Computed properties of Zn2CdPb4STe6 (Cm)

This crystal was derived from Cd3Hg4STe6 (Cm; itself made from HgTe by substitution) by replacing 66.7% of the Cd by Zn in an ordered pattern, then replacing Hg by Pb.

We optimised the atoms and lattice with plane-wave r2SCAN in VASP, keeping the symmetry. We then ran the hybrid HSE06 (VASP) on the result. For comparison we relaxed it with PBEsol (VASP).

Computing times, on virtual CPUs of a shared Intel Xeon server
Method | k-points | One run
r2SCAN (VASP) | 6×6×2 | 9.4 min on 16 CPUs
PBEsol (VASP) | 6×6×2 | 4.6 min on 4 CPUs
SOGGA11-X (VASP) | 3×3×1 | 6.6 min on 16 CPUs
HSE06 (VASP) | 3×3×1 | 5.6 min on 16 CPUs
One run is the wall time to compute the 14-atom cell from scratch, at fixed geometry with those k-points, plus any analysis of its bands, orbitals and charges, which differs between methods.

The cell's proportions changed by 75% as it relaxed. Spin-orbit coupling is left out of the properties listed below, though the crystal holds Pb and Te. The formation energy's elemental references include the S8 molecule.

The crystal is monoclinic (Cm). Its primitive cell in extended XYZ format, in Å:
14
Lattice="9.0747 -2.2208 1.3923 9.0747 2.2208 1.3923 0.9285 0 11.5399" pbc="T T T"
S 7.416 0 4.738
Cd 18.094 0 2.793
Zn 13.721 0 11.948
Zn 16.011 0 7.114
Te 17.79 0 9.161
Te 11.083 0 11.522
Te 1.891 0 2.08
Te 13.312 0 7.015
Te 5.316 0 9.355
Te 15.216 0 2.432
Pb 10.155 0 5.373
Pb 2.975 0 7.354
Pb 5.193 0 2.993
Pb 8.289 0 9.83

At 0 K, the machine-learned potential PET-MAD-S 1.6 finds no imaginary vibration at the zone centre.

Property | r2SCAN | HSE06 | PBEsol
Band gap (eV) | 1.02 | 1.29 | 0.37
Formation energy (eV/atom) | −0.441 | n/a | −0.292
Volume per atom (Å³) | 32.81 | n/a | 30.31
Harmonic-mean electron mass (m_e) | 0.373 | n/a | 0.368

In r2SCAN the gap is indirect; the valence edge is mainly Te p. SOGGA11-X typically makes a semiconductor's gap 1.6 eV too wide. The hybrid SOGGA11-X in the program VASP disagrees on the band gap, giving 2.60 eV.